Relaxed structures: HfTi6SiC4

In HfTi6SiC4, one Ti atom in 24 (site 2 of 3) was replaced by Zr or Ag. All runs used one cell of 48 atoms, in which the atoms and the lattice relaxed.

HfTi6SiC4 (P-6m2), relaxed in PBEsol:
{"group": "P-6m2", "cell": {"a": 3.046, "c": 18.687}, "sites": [["C", "2h", "1/3", "2/3", 0.1671], ["C", "2i", "2/3", "1/3", 0.3034], ["Hf", "1b", 0, 0, 0.5], ["Si", "1a", 0, 0, 0], ["Ti", "2g", 0, 0, 0.235], ["Ti", "2h", "1/3", "2/3", 0.3621], ["Ti", "2i", "2/3", "1/3", 0.1083]]}

HfTi6SiC4 (P-6m2), relaxed in HSE06:
{"group": "P-6m2", "cell": {"a": 3.058, "c": 18.766}, "sites": [["C", "2h", "1/3", "2/3", 0.1659], ["C", "2i", "2/3", "1/3", 0.3021], ["Hf", "1b", 0, 0, 0.5], ["Si", "1a", 0, 0, 0], ["Ti", "2g", 0, 0, 0.2342], ["Ti", "2h", "1/3", "2/3", 0.3606], ["Ti", "2i", "2/3", "1/3", 0.1078]]}

HfTi6SiC4 (P-6m2), relaxed in HSEsol:
{"group": "P-6m2", "cell": {"a": 3.038, "c": 18.65}, "sites": [["C", "2h", "1/3", "2/3", 0.1661], ["C", "2i", "2/3", "1/3", 0.3023], ["Hf", "1b", 0, 0, 0.5], ["Si", "1a", 0, 0, 0], ["Ti", "2g", 0, 0, 0.2344], ["Ti", "2h", "1/3", "2/3", 0.361], ["Ti", "2i", "2/3", "1/3", 0.1079]]}

Zr substituting for Ti (site 2 of 3) in HfTi6SiC4 (P-6m2), 1 in 24, relaxed in r2SCAN:
{"group": "P3m1", "cell": {"a": 6.163, "c": 18.904}, "sites": [["C", "1a", 0, 0, 0.1656], ["C", "1a", 0, 0, 0.8347], ["C", "1c", "2/3", "1/3", 0.3015], ["C", "1c", "2/3", "1/3", 0.6984], ["C", "3d", 0.167, 0.334, 0.3017], ["C", "3d", 0.1694, 0.3388, 0.7], ["C", "3d", 0.5001, 0.0001, 0.1657], ["C", "3d", 0.5002, 0.0005, 0.8353], ["Hf", "1b", "1/3", "2/3", 0.5033], ["Hf", "3d", 0.3358, 0.1679, 0.4962], ["Si", "1b", "1/3", "2/3", 0.0003], ["Si", "3d", 0.3329, 0.1665, 0.0004], ["Ti", "1a", 0, 0, 0.3587], ["Ti", "1b", "1/3", "2/3", 0.234], ["Ti", "1b", "1/3", "2/3", 0.7676], ["Ti", "1c", "2/3", "1/3", 0.1076], ["Ti", "1c", "2/3", "1/3", 0.8931], ["Ti", "3d", 0.0021, 0.501, 0.6407], ["Ti", "3d", 0.1665, 0.3329, 0.8931], ["Ti", "3d", 0.1667, 0.3334, 0.1077], ["Ti", "3d", 0.3333, 0.1666, 0.7667], ["Ti", "3d", 0.3338, 0.1669, 0.2336], ["Ti", "3d", 0.5005, 0.001, 0.3602], ["Zr", "1a", 0, 0, 0.6314]]}

Zr substituting for Ti (site 2 of 3) in HfTi6SiC4 (P-6m2), 1 in 24, relaxed in PBEsol:
{"group": "P3m1", "cell": {"a": 6.11, "c": 18.762}, "sites": [["C", "1a", 0, 0, 0.1664], ["C", "1a", 0, 0, 0.8339], ["C", "1c", "2/3", "1/3", 0.302], ["C", "1c", "2/3", "1/3", 0.698], ["C", "3d", 0.167, 0.3339, 0.3022], ["C", "3d", 0.1694, 0.3387, 0.6994], ["C", "3d", 0.5, 0.0001, 0.1665], ["C", "3d", 0.5002, 0.0004, 0.8345], ["Hf", "1b", "1/3", "2/3", 0.5033], ["Hf", "3d", 0.3363, 0.1681, 0.4961], ["Si", "1b", "1/3", "2/3", 0.0003], ["Si", "3d", 0.3333, 0.1666, 0.0004], ["Ti", "1a", 0, 0, 0.3593], ["Ti", "1b", "1/3", "2/3", 0.2343], ["Ti", "1b", "1/3", "2/3", 0.7673], ["Ti", "1c", "2/3", "1/3", 0.1081], ["Ti", "1c", "2/3", "1/3", 0.8927], ["Ti", "3d", 0.0018, 0.5009, 0.6403], ["Ti", "3d", 0.1665, 0.3329, 0.8927], ["Ti", "3d", 0.1667, 0.3335, 0.1081], ["Ti", "3d", 0.3333, 0.1666, 0.7664], ["Ti", "3d", 0.3337, 0.1669, 0.234], ["Ti", "3d", 0.5004, 0.0008, 0.3606], ["Zr", "1a", 0, 0, 0.631]]}

Zr substituting for Ti (site 2 of 3) in HfTi6SiC4 (P-6m2), 1 in 24, relaxed in HSE06:
{"group": "P3m1", "cell": {"a": 6.135, "c": 18.849}, "sites": [["C", "1a", 0, 0, 0.1652], ["C", "1a", 0, 0, 0.8351], ["C", "1c", "2/3", "1/3", 0.3007], ["C", "1c", "2/3", "1/3", 0.6992], ["C", "3d", 0.1671, 0.3341, 0.3008], ["C", "3d", 0.1695, 0.3391, 0.7009], ["C", "3d", 0.5001, 0.0001, 0.1653], ["C", "3d", 0.5003, 0.0005, 0.8358], ["Hf", "1b", "1/3", "2/3", 0.5033], ["Hf", "3d", 0.3346, 0.1673, 0.4961], ["Si", "1b", "1/3", "2/3", 0.0003], ["Si", "3d", 0.3329, 0.1664, 0.0004], ["Ti", "1a", 0, 0, 0.3577], ["Ti", "1b", "1/3", "2/3", 0.2335], ["Ti", "1b", "1/3", "2/3", 0.7682], ["Ti", "1c", "2/3", "1/3", 0.1075], ["Ti", "1c", "2/3", "1/3", 0.8931], ["Ti", "3d", 0.0029, 0.5015, 0.6418], ["Ti", "3d", 0.1664, 0.3328, 0.8932], ["Ti", "3d", 0.1667, 0.3334, 0.1077], ["Ti", "3d", 0.3332, 0.1666, 0.7671], ["Ti", "3d", 0.3337, 0.1669, 0.2331], ["Ti", "3d", 0.5006, 0.0012, 0.3592], ["Zr", "1a", 0, 0, 0.6324]]}

Zr substituting for Ti (site 2 of 3) in HfTi6SiC4 (P-6m2), 1 in 24, relaxed in HSEsol:
{"group": "P3m1", "cell": {"a": 6.094, "c": 18.728}, "sites": [["C", "1a", 0, 0, 0.1655], ["C", "1a", 0, 0, 0.8348], ["C", "1c", "2/3", "1/3", 0.3009], ["C", "1c", "2/3", "1/3", 0.6989], ["C", "3d", 0.167, 0.3341, 0.3011], ["C", "3d", 0.1695, 0.3391, 0.7006], ["C", "3d", 0.5001, 0.0001, 0.1655], ["C", "3d", 0.5002, 0.0005, 0.8355], ["Hf", "1b", "1/3", "2/3", 0.5034], ["Hf", "3d", 0.335, 0.1675, 0.4959], ["Si", "1b", "1/3", "2/3", 0.0003], ["Si", "3d", 0.333, 0.1665, 0.0004], ["Ti", "1a", 0, 0, 0.3582], ["Ti", "1b", "1/3", "2/3", 0.2337], ["Ti", "1b", "1/3", "2/3", 0.7681], ["Ti", "1c", "2/3", "1/3", 0.1076], ["Ti", "1c", "2/3", "1/3", 0.8931], ["Ti", "3d", 0.003, 0.5015, 0.6414], ["Ti", "3d", 0.1664, 0.3328, 0.8932], ["Ti", "3d", 0.1667, 0.3334, 0.1077], ["Ti", "3d", 0.3332, 0.1666, 0.7669], ["Ti", "3d", 0.3337, 0.1668, 0.2333], ["Ti", "3d", 0.5006, 0.0012, 0.3596], ["Zr", "1a", 0, 0, 0.6318]]}

Ag substituting for Ti (site 2 of 3) in HfTi6SiC4 (P-6m2), 1 in 24, relaxed in r2SCAN:
{"group": "P3m1", "cell": {"a": 6.136, "c": 18.937}, "sites": [["Ag", "1a", 0, 0, 0.6266], ["C", "1a", 0, 0, 0.166], ["C", "1a", 0, 0, 0.8335], ["C", "1c", "2/3", "1/3", 0.3014], ["C", "1c", "2/3", "1/3", 0.6978], ["C", "3d", 0.0002, 0.5001, 0.1661], ["C", "3d", 0.1664, 0.3328, 0.302], ["C", "3d", 0.1728, 0.3456, 0.7001], ["C", "3d", 0.5002, 0.0004, 0.835], ["Hf", "1b", "1/3", "2/3", 0.4963], ["Hf", "3d", 0.34, 0.17, 0.498], ["Si", "1b", "1/3", "2/3", 0.0003], ["Si", "3d", 0.3356, 0.1678, 0.0003], ["Ti", "1a", 0, 0, 0.3617], ["Ti", "1b", "1/3", "2/3", 0.234], ["Ti", "1b", "1/3", "2/3", 0.768], ["Ti", "1c", "2/3", "1/3", 0.1082], ["Ti", "1c", "2/3", "1/3", 0.8926], ["Ti", "3d", 0.0055, 0.5027, 0.6411], ["Ti", "3d", 0.166, 0.332, 0.8937], ["Ti", "3d", 0.1667, 0.3334, 0.1078], ["Ti", "3d", 0.3296, 0.1648, 0.7661], ["Ti", "3d", 0.3327, 0.1663, 0.2341], ["Ti", "3d", 0.5007, 0.0013, 0.3603]]}

Ag substituting for Ti (site 2 of 3) in HfTi6SiC4 (P-6m2), 1 in 24, relaxed in PBEsol:
{"group": "P3m1", "cell": {"a": 6.082, "c": 18.806}, "sites": [["Ag", "1a", 0, 0, 0.6285], ["C", "1a", 0, 0, 0.1666], ["C", "1a", 0, 0, 0.8329], ["C", "1c", "2/3", "1/3", 0.3018], ["C", "1c", "2/3", "1/3", 0.6978], ["C", "3d", 0.0002, 0.5001, 0.1668], ["C", "3d", 0.1663, 0.3327, 0.3025], ["C", "3d", 0.1726, 0.3452, 0.6994], ["C", "3d", 0.5002, 0.0004, 0.8342], ["Hf", "1b", "1/3", "2/3", 0.4955], ["Hf", "3d", 0.3404, 0.1702, 0.4989], ["Si", "1b", "1/3", "2/3", 0.0003], ["Si", "3d", 0.3356, 0.1678, 0.0003], ["Ti", "1a", 0, 0, 0.3619], ["Ti", "1b", "1/3", "2/3", 0.2342], ["Ti", "1b", "1/3", "2/3", 0.7672], ["Ti", "1c", "2/3", "1/3", 0.1085], ["Ti", "1c", "2/3", "1/3", 0.8924], ["Ti", "3d", 0.0035, 0.5017, 0.6402], ["Ti", "3d", 0.1661, 0.3321, 0.8932], ["Ti", "3d", 0.1667, 0.3334, 0.1081], ["Ti", "3d", 0.3302, 0.1651, 0.7658], ["Ti", "3d", 0.3327, 0.1664, 0.2343], ["Ti", "3d", 0.5006, 0.0012, 0.3605]]}

Ag substituting for Ti (site 2 of 3) in HfTi6SiC4 (P-6m2), 1 in 24, relaxed in HSE06:
{"group": "P3m1", "cell": {"a": 6.11, "c": 18.883}, "sites": [["Ag", "1a", 0, 0, 0.6276], ["C", "1a", 0, 0, 0.1657], ["C", "1a", 0, 0, 0.8338], ["C", "1c", "2/3", "1/3", 0.3006], ["C", "1c", "2/3", "1/3", 0.6982], ["C", "3d", 0.0001, 0.5001, 0.1658], ["C", "3d", 0.1664, 0.3329, 0.3013], ["C", "3d", 0.1732, 0.3463, 0.7009], ["C", "3d", 0.5003, 0.0006, 0.8353], ["Hf", "1b", "1/3", "2/3", 0.4974], ["Hf", "3d", 0.3401, 0.17, 0.497], ["Si", "1b", "1/3", "2/3", 0.0003], ["Si", "3d", 0.3351, 0.1676, 0.0003], ["Ti", "1a", 0, 0, 0.3606], ["Ti", "1b", "1/3", "2/3", 0.2337], ["Ti", "1b", "1/3", "2/3", 0.7687], ["Ti", "1c", "2/3", "1/3", 0.1082], ["Ti", "1c", "2/3", "1/3", 0.8927], ["Ti", "3d", 0.0067, 0.5034, 0.6422], ["Ti", "3d", 0.1659, 0.3318, 0.8938], ["Ti", "3d", 0.1667, 0.3333, 0.1078], ["Ti", "3d", 0.3294, 0.1647, 0.7666], ["Ti", "3d", 0.3327, 0.1663, 0.2336], ["Ti", "3d", 0.5008, 0.0016, 0.3595]]}

Ag substituting for Ti (site 2 of 3) in HfTi6SiC4 (P-6m2), 1 in 24, relaxed in HSEsol:
{"group": "P3m1", "cell": {"a": 6.066, "c": 18.76}, "sites": [["Ag", "1a", 0, 0, 0.6283], ["C", "1a", 0, 0, 0.166], ["C", "1a", 0, 0, 0.8335], ["C", "1c", "2/3", "1/3", 0.3009], ["C", "1c", "2/3", "1/3", 0.6982], ["C", "3d", 0.0002, 0.5001, 0.1661], ["C", "3d", 0.1664, 0.3328, 0.3016], ["C", "3d", 0.173, 0.3461, 0.7004], ["C", "3d", 0.5003, 0.0005, 0.8349], ["Hf", "1b", "1/3", "2/3", 0.4966], ["Hf", "3d", 0.3402, 0.1701, 0.4977], ["Si", "1b", "1/3", "2/3", 0.0002], ["Si", "3d", 0.3353, 0.1676, 0.0003], ["Ti", "1a", 0, 0, 0.3612], ["Ti", "1b", "1/3", "2/3", 0.2339], ["Ti", "1b", "1/3", "2/3", 0.7681], ["Ti", "1c", "2/3", "1/3", 0.1082], ["Ti", "1c", "2/3", "1/3", 0.8926], ["Ti", "3d", 0.0055, 0.5027, 0.6415], ["Ti", "3d", 0.166, 0.3319, 0.8937], ["Ti", "3d", 0.1667, 0.3334, 0.1078], ["Ti", "3d", 0.3297, 0.1648, 0.7664], ["Ti", "3d", 0.3326, 0.1663, 0.2338], ["Ti", "3d", 0.5008, 0.0016, 0.3599]]}
